Computed properties of NaAgO2 (Cmcm)

This crystal was modelled from RbAgO2 (Cmcm) by replacing Rb by K, then replacing K by Na.

How was it computed?
VASP relaxed the cell in r2SCAN, with PBE PAW potentials (O, Na_pv, Ag), a 520 eV cutoff, Gaussian smearing of 0.02 eV. That geometry also served for G0W0@HSE06 (VASP). A copy was also relaxed with PBEsol (VASP).

Computing times, on virtual CPUs of a shared Intel Xeon server
Method | k-points | One run
r2SCAN (VASP) | 6×6×4 | not given
r2SCAN (GPAW) | 6×6×4 | 6 min on 4 CPUs
PBEsol (VASP) | 6×6×4 | not given
TPSS (VASP) | 6×6×4 | not given
HLE17 (VASP) | 6×6×4 | not given
r2SCAN0 (VASP) | 4×4×2 | not given
HSE06 (VASP) | 4×4×2 | not given
G0W0@HSE06 (VASP) | 4×4×2 | not given
evGW0@r2SCAN (VASP) | 4×4×2 | not given
G0W0+BSE (VASP) | 6×6×4 | not given
One run is the wall time to compute the 8-atom cell from scratch, at fixed geometry with those k-points, plus any analysis of its bands, orbitals and charges, which differs between methods. The time of a method with +BSE in its name includes its semilocal bands and screening, but not the run whose gap it borrows.

The G0W0@HSE06 gap is rough, as its basis and k-mesh aren't fully converged.

Where are the atoms?
data_NaAgO2
_symmetry_space_group_name_H-M 'Cmcm'
_symmetry_Int_Tables_number 63
_cell_length_a 3.49
_cell_length_b 11.308
_cell_length_c 5.779
_cell_angle_alpha 90
_cell_angle_beta 90
_cell_angle_gamma 90
loop_
_atom_site_label
_atom_site_fract_x
_atom_site_fract_y
_atom_site_fract_z
O1 0 0.378 0.0085
Na1 0 0.2173 0.75
Ag1 0 0.504 0.25

Na has 6 O at 2.35 to 2.48 Å; Ag has 4 O at 1.99 to 2.00 Å.

What is known of its stability?
At 0 K, PBEsol finds no imaginary vibration at the zone centre.

What does the calculation predict?
Property | r2SCAN | G0W0@HSE06 | PBEsol
Band gap (eV) | 0.83 | 2.98 | 0.55
Formation energy (eV/atom) | −0.790 | n/a | −0.717
Volume per atom (Å³) | 14.25 | n/a | 14.51
Harmonic-mean electron mass (m_e) | 0.761 | n/a | 0.720
Harmonic-mean hole mass (m_e) | 2.03 | n/a | 2.04

In r2SCAN the gap is indirect; the valence edge is mainly O p and Ag d; the conduction edge is mainly Ag d and O p. The self-consistent evGW0@r2SCAN in the program VASP gives a band gap of 2.62 eV. The machine-learned potential SevenNet-l3i5 disagrees on the volume per atom, giving 15.89 Å³. Excitons were added by the Bethe-Salpeter equation (G0W0+BSE, in VASP), on r2SCAN bands moved rigidly to the gap of G0W0@HSE06. In tests, such excitons' binding energies lay 10 to 90% above those of published calculations. The ions are held still. In a polar crystal their screening weakens the real binding, at times severalfold if it is well under 1 eV. Too narrow a borrowed gap puts the excitons too low by as much, and an index too high. In G0W0+BSE, the lowest direct exciton's binding energy is 1.38 eV and the lowest bright exciton's energy is 2.69 eV. The binding energy counts from the smallest direct gap, and that exciton is dark or weak.